Relaxed structures: ScHfIrRh

One point defect at a time was put into ScHfIrRh: Rh vacancy; Hf-on-Rh antisite; Ir-on-Hf antisite. The perfect cell has 32 atoms. Its lattice was held, and the atoms relaxed.

A neutral Rh vacancy in ScHfIrRh (F-43m), 32-atom cell, relaxed in r2SCAN:
{"group": "F-43m", "cell": {"a": 12.95}, "sites": [["Hf", "16e", 0.1243, 0.1243, 0.3757], ["Hf", "16e", 0.1266, 0.1266, 0.8734], ["Ir", "4a", 0, 0, 0], ["Ir", "4b", 0, 0, 0.5], ["Ir", "24g", 0.0006, 0.25, 0.25], ["Rh", "4c", 0.25, 0.25, 0.25], ["Rh", "24f", 0, 0, 0.2499], ["Sc", "16e", 0.1245, 0.1245, 0.1245], ["Sc", "16e", 0.1276, 0.1276, 0.6276]]}

A neutral Rh vacancy in ScHfIrRh (F-43m), 32-atom cell, relaxed in PBEsol:
{"group": "F-43m", "cell": {"a": 12.864}, "sites": [["Hf", "16e", 0.1243, 0.1243, 0.3757], ["Hf", "16e", 0.1267, 0.1267, 0.8733], ["Ir", "4a", 0, 0, 0], ["Ir", "4b", 0, 0, 0.5], ["Ir", "24g", 0.0009, 0.25, 0.25], ["Rh", "4c", 0.25, 0.25, 0.25], ["Rh", "24f", 0, 0, 0.2499], ["Sc", "16e", 0.1245, 0.1245, 0.1245], ["Sc", "16e", 0.1277, 0.1277, 0.6277]]}

A neutral Hf-on-Rh antisite in ScHfIrRh (F-43m), 32-atom cell, relaxed in r2SCAN:
{"group": "F-43m", "cell": {"a": 12.95}, "sites": [["Hf", "4d", 0.25, 0.25, 0.75], ["Hf", "16e", 0.1224, 0.1224, 0.8776], ["Hf", "16e", 0.1255, 0.1255, 0.3745], ["Ir", "4a", 0, 0, 0], ["Ir", "4b", 0, 0, 0.5], ["Ir", "24g", 0.0013, 0.25, 0.25], ["Rh", "4c", 0.25, 0.25, 0.25], ["Rh", "24f", 0, 0, 0.2503], ["Sc", "16e", 0.1224, 0.1224, 0.6224], ["Sc", "16e", 0.1255, 0.1255, 0.1255]]}

A neutral Hf-on-Rh antisite in ScHfIrRh (F-43m), 32-atom cell, relaxed in PBEsol:
{"group": "F-43m", "cell": {"a": 12.864}, "sites": [["Hf", "4d", 0.25, 0.25, 0.75], ["Hf", "16e", 0.1226, 0.1226, 0.8774], ["Hf", "16e", 0.1256, 0.1256, 0.3744], ["Ir", "4a", 0, 0, 0], ["Ir", "4b", 0, 0, 0.5], ["Ir", "24g", 0.0012, 0.25, 0.25], ["Rh", "4c", 0.25, 0.25, 0.25], ["Rh", "24f", 0, 0, 0.2504], ["Sc", "16e", 0.1224, 0.1224, 0.6224], ["Sc", "16e", 0.1255, 0.1255, 0.1255]]}

A neutral Ir-on-Hf antisite in ScHfIrRh (F-43m), 32-atom cell, relaxed in r2SCAN:
{"group": "F-43m", "cell": {"a": 12.95}, "sites": [["Hf", "4c", 0.25, 0.25, 0.25], ["Hf", "24f", 0, 0, 0.2496], ["Ir", "4d", 0.25, 0.25, 0.75], ["Ir", "16e", 0.1213, 0.1213, 0.8787], ["Ir", "16e", 0.1262, 0.1262, 0.3738], ["Rh", "16e", 0.1196, 0.1196, 0.6196], ["Rh", "16e", 0.1267, 0.1267, 0.1267], ["Sc", "4a", 0, 0, 0], ["Sc", "4b", 0, 0, 0.5], ["Sc", "24g", 0.0155, 0.25, 0.75]]}

A neutral Ir-on-Hf antisite in ScHfIrRh (F-43m), 32-atom cell, relaxed in PBEsol:
{"group": "F-43m", "cell": {"a": 12.864}, "sites": [["Hf", "4c", 0.25, 0.25, 0.25], ["Hf", "24f", 0, 0, 0.2495], ["Ir", "4d", 0.25, 0.25, 0.75], ["Ir", "16e", 0.1216, 0.1216, 0.8784], ["Ir", "16e", 0.1261, 0.1261, 0.3739], ["Rh", "16e", 0.12, 0.12, 0.62], ["Rh", "16e", 0.1267, 0.1267, 0.1267], ["Sc", "4a", 0, 0, 0], ["Sc", "4b", 0, 0, 0.5], ["Sc", "24g", 0.0146, 0.25, 0.75]]}
